Computed properties of Li2YScTe4 (P-1)

Li2YScTe4 was modelled from Li2YScSe4 (P2/m) by replacing Se by Te, then rearranging the Li and Y atoms into a pattern of space group P-1.

VASP relaxed the cell in r2SCAN, with PBE PAW potentials (Li_sv, Sc_sv, Y_sv, Te), a 520 eV cutoff, Gaussian smearing of 0.1 eV. That geometry also served for the hybrid HSE06 (VASP).

Computing times, on virtual CPUs of a shared Intel Xeon server
Method | k-points | One run
r2SCAN (VASP) | 5×5×5 | not given
r2SCAN (GPAW) | 5×5×5 | 43 min on 8 CPUs
HSE06 (VASP) | 3×3×3 | not given
One run is the wall time to compute the 16-atom cell from scratch, at fixed geometry with those k-points, plus any analysis of its bands, orbitals and charges, which differs between methods.

Spin-orbit coupling is left out of the properties listed below, though the crystal holds Te.

The crystal is triclinic (P-1). Its primitive cell in extended XYZ format, in Å:
16
Lattice="0.0448 8.4968 0.0383 2.3871 -4.267 -6.9619 -7.3582 4.2094 0.0065" pbc="T T T"
Li 0 0 0
Li 1.194 -2.134 -3.481
Li 1.216 2.115 -3.462
Li -3.657 6.353 0.022
Y 0.022 4.248 0.019
Y -3.679 2.105 0.003
Sc -2.486 -0.029 -3.478
Sc -2.463 4.22 -3.459
Te -4.85 8.445 -1.759
Te -4.86 4.242 -1.786
Te -0.076 -0.006 -5.158
Te -0.066 4.198 -5.131
Te -3.667 2.077 -5.139
Te -3.721 6.364 -5.113
Te -1.205 2.075 -1.805
Te -1.259 6.362 -1.778

Property | Method and value
Band gap (eV) | r2SCAN gives 0.49, HSE06 gives 0.82
Formation energy (eV/atom) | r2SCAN gives −1.417
Volume per atom (Å³) | r2SCAN gives 27.23
Harmonic-mean electron mass (m_e) | r2SCAN gives 0.373

In r2SCAN the gap is direct in this ordered cell; the valence edge is mainly Te p; the conduction edge is mainly Sc d and Y d. PBEsol in the program Quantum ESPRESSO disagrees on the band gap, giving 0.02 eV.

At 0 K, the machine-learned potential SevenNet-l3i5 finds no imaginary vibration at the zone centre. In r2SCAN another ordering, of space group Imma, lies 51 meV/atom lower.